Relaxed structures: ZrTaCoNi3

The Ni and Co atoms of ZrTaCoNi3 were arranged in different patterns on the sites that they share. All patterns used one cell of 12 atoms with 8 of these sites, and the atoms and the lattice relaxed.

ZrTaCoNi3 (R3m), relaxed in r2SCAN (VASP):
{"group": "R3m", "cell": {"a": 4.794, "c": 11.852}, "sites": [["Co", "3a", 0, 0, 0.6233], ["Ni", "9b", 0.0008, 0.5004, 0.1242], ["Ta", "3a", 0, 0, 0.2537], ["Zr", "3a", 0, 0, 0.0004]]}

ZrTaCoNi3 (Cc), relaxed in PBEsol (VASP):
{"group": "Cc", "cell": {"a": 8.316, "b": 4.792, "c": 8.251, "beta": 109.41}, "sites": [["Co", "4a", 0.0507, 0.0017, 0.1821], ["Ni", "4a", 0.0625, 0.4958, 0.6856], ["Ni", "4a", 0.0629, 0.2512, 0.9347], ["Ni", "4a", 0.3086, 0.2385, 0.1893], ["Ta", "4a", 0.3864, 0.2579, 0.8767], ["Zr", "4a", 0.2546, 0.247, 0.5007]]}

ZrTaCoNi3 (Cm), Cm order with 42% unlike pairs, relaxed in PBEsol (VASP):
{"group": "Cm", "cell": {"a": 8.29, "b": 4.776, "c": 8.291, "beta": 109.33}, "sites": [["Co", "2a", 0.1886, 0.5, 0.0651], ["Co", "2a", 0.4345, 0.5, 0.3138], ["Ni", "2a", 0.1895, 0, 0.5651], ["Ni", "2a", 0.4381, 0, 0.8149], ["Ni", "4b", 0.1849, 0.2501, 0.3115], ["Ni", "4b", 0.1895, 0.2498, 0.816], ["Ta", "2a", 0.3776, 0.5, 0.613], ["Ta", "2a", 0.3815, 0, 0.133], ["Zr", "2a", 0.001, 0, 0.9958], ["Zr", "2a", 0.0052, 0.5, 0.506]]}

ZrTaCoNi3 (Cm), Cm order with 33% unlike pairs, relaxed in r2SCAN (VASP):
{"group": "Cm", "cell": {"a": 8.345, "b": 4.823, "c": 8.324, "beta": 109.71}, "sites": [["Co", "4b", 0.1887, 0.2484, 0.3107], ["Ni", "2a", 0.1875, 0, 0.5646], ["Ni", "2a", 0.1877, 0.5, 0.0642], ["Ni", "2a", 0.4374, 0, 0.8162], ["Ni", "2a", 0.4397, 0.5, 0.309], ["Ni", "4b", 0.1908, 0.2462, 0.8172], ["Ta", "2a", 0.3593, 0.5, 0.5984], ["Ta", "2a", 0.3797, 0, 0.1466], ["Zr", "2a", 0.0019, 0.5, 0.5167], ["Zr", "2a", 0.4963, 0.5, 0.9903]]}

ZrTaCoNi3 (Cm), Cm order with 33% unlike pairs, relaxed in PBEsol (VASP):
{"group": "Cm", "cell": {"a": 8.3, "b": 4.795, "c": 8.279, "beta": 109.67}, "sites": [["Co", "4b", 0.1892, 0.249, 0.3115], ["Ni", "2a", 0.1876, 0.5, 0.0644], ["Ni", "2a", 0.1876, 0, 0.5644], ["Ni", "2a", 0.4377, 0, 0.8156], ["Ni", "2a", 0.4397, 0.5, 0.3093], ["Ni", "4b", 0.1902, 0.2469, 0.8167], ["Ta", "2a", 0.3612, 0.5, 0.6027], ["Ta", "2a", 0.3783, 0, 0.1438], ["Zr", "2a", 0.0011, 0.5, 0.5129], ["Zr", "2a", 0.4964, 0.5, 0.9922]]}
